Relaxed structures: PdAg4Sn

Films of PdAg4Sn were cut with (100) or (110) faces. Each has the bulk's composition, and bare surfaces. Indices refer to the conventional cell of the ordered crystal (C2/m). The in-plane lattice was held at the bulk's, and all atoms relaxed.

The (100) surface of PdAg4Sn (C2/m), 8.6 Å film, relaxed in r2SCAN:
12
Lattice="5.5984 0 0 0 4.3458 0 0 0 20.2456" pbc="T T F"
Ag 3.152 0 6.63
Ag 0.429 0 6.703
Sn 4.591 2.173 7.734
Pd 1.786 2.173 7.95
Ag 3.114 0 9.445
Ag 0.369 0 9.565
Ag 4.497 2.173 10.68
Ag 1.752 2.173 10.8
Pd 3.08 0 12.295
Sn 0.275 0 12.511
Ag 4.436 2.173 13.542
Ag 1.714 2.173 13.615

The (100) surface of PdAg4Sn (C2/m), 8.6 Å film, relaxed in PBEsol:
12
Lattice="5.5642 0 0 0 4.2641 0 0 0 20.2456" pbc="T T F"
Ag 0.368 0 6.707
Ag 3.073 0 6.653
Sn 4.509 2.132 7.777
Pd 1.72 2.132 7.976
Ag 3.089 0 9.443
Ag 0.359 0 9.546
Ag 4.478 2.132 10.7
Ag 1.748 2.132 10.803
Pd 3.117 0 12.269
Sn 0.327 0 12.469
Ag 4.468 2.132 13.539
Ag 1.763 2.132 13.593

The (110) surface of PdAg4Sn (C2/m), 7.6 Å film, relaxed in r2SCAN:
12
Lattice="5.5984 0.0083 0 -1.6148 4.8679 0 0 0 19.3811" pbc="T T F"
Ag -0.15 4.459 6.703
Ag 2.67 4.58 6.675
Sn 2.862 1.957 7.474
Pd 0.109 1.908 7.723
Ag 1.287 4.149 9.205
Ag 4.097 4.156 9.166
Ag 1.51 1.573 10.215
Ag 4.32 1.58 10.176
Pd -0.101 3.812 11.658
Sn 2.745 3.772 11.907
Ag 2.936 1.149 12.707
Ag 0.158 1.262 12.679

The (110) surface of PdAg4Sn (C2/m), 7.6 Å film, relaxed in PBEsol:
12
Lattice="5.5642 0 0 -1.612 4.8188 0 0 0 19.3811" pbc="T T F"
Ag -0.155 4.441 6.737
Ag 2.65 4.547 6.719
Sn 2.838 1.947 7.537
Pd 0.098 1.913 7.753
Ag 1.275 4.108 9.201
Ag 4.072 4.111 9.165
Ag 1.492 1.549 10.216
Ag 4.289 1.552 10.18
Pd -0.098 3.747 11.629
Sn 2.726 3.712 11.844
Ag 0.155 1.219 12.644
Ag 2.914 1.112 12.662
